Crystal record: Nb8Mo6FeNi (Fmmm)

Nb8Mo6FeNi was built from Nb4Mo3Fe (Pmmm) by replacing 50% of the Fe by Ni in an ordered pattern.

Method
PBEsol: plane-wave DFT (VASP), gave the structure
MACE-MPA-0: machine-learned potential, relaxed for itself

Computing times, on virtual CPUs of a shared Intel Xeon server
Method | k-points | One run
PBEsol (VASP) | 6×6×6 | 2.6 min on 16 CPUs
r2SCAN (VASP) | 6×6×6 | 6.1 min on 16 CPUs
MACE-MPA-0 | n/a | under 1 s on 1 CPU
One run is the wall time to compute the 16-atom cell from scratch, at fixed geometry with those k-points, plus any analysis of its bands, orbitals and charges, which differs between methods.

The properties listed below are for a state with no moment on Fe or Ni. The density of states is a broadened average over interpolated bands, and can be 20% or more from the value at the Fermi level itself.

Properties
Method | Formation energy (eV/atom) | Volume per atom (Å³) | Bulk modulus (GPa) | Density of states within 0.4 eV of E_F (states/eV per atom)
PBEsol | −0.092 | 15.74 | n/a | 0.79
MACE-MPA-0 | −0.099 | 16.43 | 229 | n/a

It has no band gap in PBEsol, and the states at the Fermi level are mainly Mo d and Nb d.

Stability
At 0 K, MACE-MPA-0 finds no imaginary vibration in a supercell of 64 atoms.

Structure
Orthorhombic, Fmmm (No. 69), with a = 6.369 Å, b = 8.913 Å, c = 17.745 Å
Ni 4a (0, 0, 0)
Fe 4b (0, 0, 1/2)
Nb 8f (1/4, 1/4, 1/4), 8e (1/4, 1/4, 0), 16n (0.253, 0, 0.1218)
Mo 8i (0, 0, 0.2495), 16m (0, 0.249, 0.1211)